WRu3Cu2 (P4/mmm)

WRu3Cu2 was modelled from WPt3Cu2 (P4/mmm) by replacing Pt by Ru.

How was it computed?
r2SCAN: meta-GGA DFT (our DFT code), gave the structure
HSE06: hybrid DFT (our DFT code), relaxed for itself

Computing times, on virtual CPUs of a shared Intel Xeon server
Method | k-points | One run
r2SCAN (our DFT code) | 12×12×3 | 96 s on 1 CPU
r2SCAN+SOC (our DFT code) | 12×12×3 | 2.9 min on 1 CPU
HSE06 (our DFT code) | 10×10×3 | 87 s on 4 CPUs
PBEsol+DMFT (w2dynamics) | 18×18×4 | not given
One run is the wall time to compute the 6-atom cell from scratch, at fixed geometry with those k-points, plus any analysis of its bands, orbitals and charges, which differs between methods. DMFT's k-points and times are for primitive cells, which can have fewer atoms, and one run covers its bands and all the iterations of its loop.

The plasma energy is the unscreened one, from the bands' slopes on the Fermi surface, which was sampled on a fine grid of its own, and not on the k-mesh. It is not the plasmon's energy, which is shifted by transitions between bands. Among metals that have been measured, Drude fits to optical data mostly come within 10% of such values for simple and noble metals. They are up to about 40% lower for transition metals and their compounds, and lower still for strongly correlated ones. The mean over directions is a root mean square, and can be far from the value in any one direction: here the values in the basal plane and along c differ by a factor of up to 1.7. Spin-orbit coupling can matter with W: in tests on metals with 5d elements, it lowered the plasma energy by 5% typically and 17% at most. The product ρλ of resistivity and mean free path follows from the Fermi surface alone, which was sampled on a fine grid of its own, and not on the k-mesh. It assumes one mean free path λ for all electrons, and gives neither ρ nor λ by itself. The smaller it is, the less resistivity a thin film's or wire's surfaces add. As a guide to real films it is rough: among metals that have been measured, fits to resistivity against thickness match it for some, and are larger for most, at times tenfold. The mean over directions is a harmonic one, and can be far from the value in any one direction: here the values in the basal plane and along c differ by a factor of up to 2.4. Spin-orbit coupling can matter with W: in tests on W and Pt, it raised ρλ by 10 to 25%. HSE06 tends to make a metal's bands too wide and its moments too large, so a GGA is often nearer to measurement.

Where are the atoms?
The crystal is tetragonal (P4/mmm). Its primitive cell in POSCAR format:
WRu3Cu2
1.0
2.7482 0 0
0 2.7482 0
0 0 10.6412
Cu W Ru
2 1 3
Direct
0 0 0.3416
0 0 0.6584
0 0 0
0.5 0.5 0.5
0.5 0.5 0.1765
0.5 0.5 0.8235

What is known of its stability?
At 0 K, PBEsol in our DFT code finds an imaginary vibration in a supercell of 300 atoms, which may only come from too few k-points, though PBEsol in the program VASP finds no imaginary vibration at the zone centre. In r2SCAN it is unstable against its elements.

What does the calculation predict?
Property | Method and value
Formation energy (eV/atom) | r2SCAN gives 0.307, HSE06 gives 0.387
Volume per atom (Å³) | r2SCAN gives 13.39, HSE06 gives 13.42
Drude plasma energy (mean over directions), in eV | r2SCAN gives 5.99
Resistivity times mean free path, ρλ (mean over directions), in 10⁻¹⁶ Ω m² | r2SCAN gives 5.68

It has no band gap in r2SCAN, and the states at the Fermi level are mainly Ru d. It has none in HSE06 either. Dynamical mean-field theory (PBEsol+DMFT in w2dynamics; U = 9.4 eV and J = 0.98 eV on Cu d; U = 4.7 eV and J = 0.62 eV on Ru d) describes the paramagnet at 600 K. Such results depend on U and J. The paramagnet is a Fermi liquid. It has a mass enhancement of 1.3 and no large unscreened d moment.